Tetragonal La4Fe3O10 from first principles

The starting structure is that of La4Ni3O10 (I4/mmm), with Ni replaced by Fe.

VASP relaxed the atoms and the lattice in PBE+U, with PBE PAW potentials (O, Fe_pv, La), a 520 eV cutoff, Gaussian smearing of 0.05 eV, U = 5.3 eV on Fe d and 6×6×6 k-points along the computed cell's own vectors. r2SCAN was run once at that geometry, with no U, from the same starting spins. The spins are collinear and spin–orbit coupling is left out, so no moment has an orbital part. An atom's moment is the part within a sphere round it, so the atoms' moments needn't add up to the cell's. In a test, such moments on V to Ni lay typically 0.2 to 0.4 μB from measured ordered moments. In a test, a search of spin orders like the one below ended with antiparallel spins for three in four known antiferromagnets, and with parallel ones for seven in eight ferromagnets.

Computing times, on virtual CPUs of a shared Intel Xeon server
Method | k-points | Work | Runs | Total CPU time
PBE+U (VASP) | 6×6×6 | 1 cell of 17 atoms, relaxed | 11 | 31 h
r2SCAN (VASP) | 6×6×6 | 1 cell of 17 atoms, fixed geometry | 1 | 97 min
A total includes any relaxation, mostly from another method's geometry, and further runs for band edges, spin states, other properties or references, whose cells and meshes can differ.

A machine-learned potential finds that the relaxed structure, once disturbed, distorts and gains about 36 meV per atom or more. In a metal, r2SCAN tends to overstate moments. The PBE+U formation energy is against the pure elements, each relaxed by the same method but with no U on Fe. It includes the fitted corrections of Wang et al. (2021) that the Materials Project uses: −0.687 eV for each O and −2.256 eV for each Fe. In a test on known compounds, such values lay typically 0.05 eV per atom from measured enthalpies, and over 0.18 in one case of ten. It doesn't show whether the crystal is stable against other compounds.

The crystal is tetragonal, I4/mmm (No. 139), with a = 3.980 Å, c = 28.154 Å. These and the sites are of the conventional cell, and the computed one has 17 atoms.

Element | Site | Position | Spin moment in PBE+U (μB) | Spin moment in r2SCAN (μB)
O | 4e | 0, 0, 0.2185 | 0.06 | 0.08
O | 8g | 0, 1/2, 0.1423 | 0.13 | 0.17
O | 4e | 0, 0, 0.0705 | 0.00 | 0.00
O | 4c | 0, 1/2, 0 | −0.13 | −0.17
Fe | 4e | 0, 0, 0.1409 | 4.11 | 3.92
Fe | 2a | 0, 0, 0 | −4.18 | −3.97
La | 4e | 0, 0, 0.3008 | 0.00 | 0.00
La | 4e | 0, 0, 0.4330 | 0.01 | 0.00

Net spin moment of the 17-atom cell: PBE+U gives 4.49 μB, r2SCAN gives 4.44 μB
Formation energy: PBE+U gives −2.867 eV/atom
Volume: PBE+U gives 13.12 Å³ per atom

In PBE+U the state given has antiparallel spins that don't cancel, and no gap or one of under 0.1 eV. Its spins started with sizes of 5 μB on Fe. The crystal was first relaxed from a start with parallel spins, and two other patterns of signs were then tried at that geometry. The lower lay 56 meV per atom of Fe below the first state, so it was relaxed in its turn and is the one given. The first had parallel spins, with a net moment of 14.00 μB for this cell. An order that wasn't tried may lie lower. The relaxation kept the symmetry of the atoms and their starting spins. Any distortions of under 0.02 Å were then averaged out.